Computed properties of MnFePdNi5 (Immm)

The starting structure is that of Ni3Fe (Pm-3m), with 1/2 of the Fe replaced by Mn and 1/6 of the Ni replaced by Pd in one ordered arrangement.

Method
PBEsol: plane-wave DFT, gave the structure
MACE-MPA-0: machine-learned potential, relaxed for itself

Computing times, on virtual CPUs of a shared Intel Xeon (Granite Rapids) server
Method | k-points | One run
PBEsol | 11×11×11 | 2.5 min on 8 CPUs
MACE-MPA-0 | n/a | under 1 s on 1 CPU
One run is the wall time to compute the 8-atom cell from scratch, at fixed geometry with those k-points, plus any analysis of its bands, orbitals and charges, which differs between methods.

The formation energy's elemental references include antiferromagnetic fcc Mn. The density of states is a broadened average over interpolated bands, and can be 20% or more from the value at the Fermi level itself. Bulk MnFePdNi5 was computed with parallel spins. At its relaxed geometry under PBEsol, the lower of two antiparallel starts ends about 60 meV per magnetic atom higher, and no other order was tried. The k-mesh alone can make changes of about 3% in the density of states, so its trend here is hardly resolved.

Structure
The crystal is orthorhombic, Immm (No. 71), with a = 5.057 Å, b = 5.060 Å, c = 7.100 Å. Its sites are Mn 2a (0, 0, 0); Fe 2c (0, 0, 1/2); Ni 8k (1/4, 1/4, 1/4), 2d (0, 1/2, 0); Pd 2b (1/2, 0, 0).

Stability
At 0 K, MACE-MPA-0 finds no imaginary vibration in a supercell of 64 atoms.

Properties
Property | PBEsol | MACE-MPA-0
Formation energy (eV/atom) | −0.061 | −0.078
Spin moment per atom (μB) | 1.21 | n/a
Volume per atom (Å³) | 11.36 | 11.96
Bulk modulus (GPa) | 211 | 193
Density of states at E_F (states/eV per atom) | 0.76 | n/a
Shear modulus (GPa) | 106 | 93
Debye temperature from elasticity (K) | 497 | 472

It has no band gap in PBEsol, and the states at the Fermi level are mainly Ni d.